Relaxed structures: Co4SiGe3

The amount of Fe in strained Co4SiGe3 was varied, by putting it in place of one Co atom (next to 6 Co, 6 Ge and 1 Si) in cells of 32, 16 and 8 atoms. In each cell the atoms and the lattice normal to the strained plane relaxed.

Co4SiGe3 (R3), under -1% of biaxial strain in the (0001) plane ({111} on the underlying cubic axes), relaxed in PBEsol (GPAW):
{"group": "R3", "cell": {"a": 6.351, "c": 7.882}, "sites": [["Co", "3a", 0, 0, 0.1371], ["Co", "9b", 0.0247, 0.7643, 0.6212], ["Ge", "9b", 0.1042, 0.3927, 0.0528], ["Si", "3a", 0, 0, 0.8408]]}

Co4SiGe3 (R3), under -1% of biaxial strain in the (0001) plane ({111} on the underlying cubic axes), relaxed in LDA (Quantum ESPRESSO):
{"group": "R3", "cell": {"a": 6.351, "c": 7.73}, "sites": [["Co", "3a", 0, 0, 0.8646], ["Co", "9b", 0.0963, 0.6899, 0.0443], ["Ge", "9b", 0.0455, 0.2745, 0.614], ["Si", "3a", 0, 0, 0.1604]]}

Co4SiGe3 (R3), under -1% of biaxial strain in the (0001) plane ({111} on the underlying cubic axes), relaxed in r2SCAN (VASP):
{"group": "R3", "cell": {"a": 6.351, "c": 7.887}, "sites": [["Co", "3a", 0, 0, 0.1349], ["Co", "9b", 0.0227, 0.7633, 0.6219], ["Ge", "9b", 0.1038, 0.3919, 0.0531], ["Si", "3a", 0, 0, 0.8403]]}

Fe substituting for Co (next to 6 Co, 6 Ge and 1 Si) in Co4SiGe3 (R3), under -1% of biaxial strain in the (0001) plane ({111} on the underlying cubic axes), 6.25% Fe, spin-polarized, relaxed in PBEsol (GPAW):
{"group": "R3", "cell": {"a": 12.701, "c": 7.888}, "sites": [["Co", "9b", 0, 0.5002, 0.1373], ["Co", "9b", 0.0483, 0.7029, 0.9548], ["Co", "9b", 0.0497, 0.2049, 0.9564], ["Co", "9b", 0.13, 0.0125, 0.6209], ["Co", "9b", 0.1543, 0.4504, 0.9539], ["Fe", "3a", 0, 0, 0.1348], ["Ge", "9b", 0.0229, 0.8858, 0.3851], ["Ge", "9b", 0.0232, 0.3859, 0.3859], ["Ge", "9b", 0.0299, 0.8111, 0.7198], ["Ge", "9b", 0.1891, 0.7191, 0.7196], ["Si", "3a", 0, 0, 0.8399], ["Si", "9b", 0.1663, 0.8324, 0.1747]]}

Fe substituting for Co (next to 6 Co, 6 Ge and 1 Si) in Co4SiGe3 (R3), under -1% of biaxial strain in the (0001) plane ({111} on the underlying cubic axes), 12.5% Fe, spin-polarized, relaxed in PBEsol (GPAW):
{"group": "R3", "cell": {"a": 6.351, "c": 15.785}, "sites": [["Co", "3a", 0, 0, 0.9309], ["Co", "9b", 0.0229, 0.2564, 0.1887], ["Co", "9b", 0.0238, 0.259, 0.6894], ["Fe", "3a", 0, 0, 0.4329], ["Ge", "9b", 0.1053, 0.7127, 0.9741], ["Ge", "9b", 0.1055, 0.7126, 0.4736], ["Si", "3a", 0, 0, 0.0786], ["Si", "3a", 0, 0, 0.5801]]}

Fe substituting for Co (next to 6 Co, 6 Ge and 1 Si) in Co4SiGe3 (R3), under -1% of biaxial strain in the (0001) plane ({111} on the underlying cubic axes), 25% Fe, spin-polarized, relaxed in PBEsol (GPAW):
{"group": "R3", "cell": {"a": 6.351, "c": 7.908}, "sites": [["Co", "9b", 0.0223, 0.7671, 0.6225], ["Fe", "3a", 0, 0, 0.1353], ["Ge", "9b", 0.1066, 0.3929, 0.0518], ["Si", "3a", 0, 0, 0.8417]]}

Fe substituting for Co (next to 6 Co, 6 Ge and 1 Si) in Co4SiGe3 (R3), under -1% of biaxial strain in the (0001) plane ({111} on the underlying cubic axes), 25% Fe, spin-polarized, relaxed in LDA (Quantum ESPRESSO):
{"group": "R3", "cell": {"a": 6.351, "c": 7.742}, "sites": [["Co", "9b", 0.0988, 0.6876, 0.0432], ["Fe", "3a", 0, 0, 0.8653], ["Ge", "9b", 0.048, 0.2747, 0.6153], ["Si", "3a", 0, 0, 0.1593]]}

Fe substituting for Co (next to 6 Co, 6 Ge and 1 Si) in Co4SiGe3 (R3), under -1% of biaxial strain in the (0001) plane ({111} on the underlying cubic axes), 25% Fe, spin-polarized, relaxed in r2SCAN (VASP) (doubtful):
{"group": "R3", "cell": {"a": 6.351, "c": 7.976}, "sites": [["Co", "9b", 0.0188, 0.763, 0.6229], ["Fe", "3a", 0, 0, 0.1324], ["Ge", "9b", 0.1051, 0.3918, 0.0524], ["Si", "3a", 0, 0, 0.8416]]}
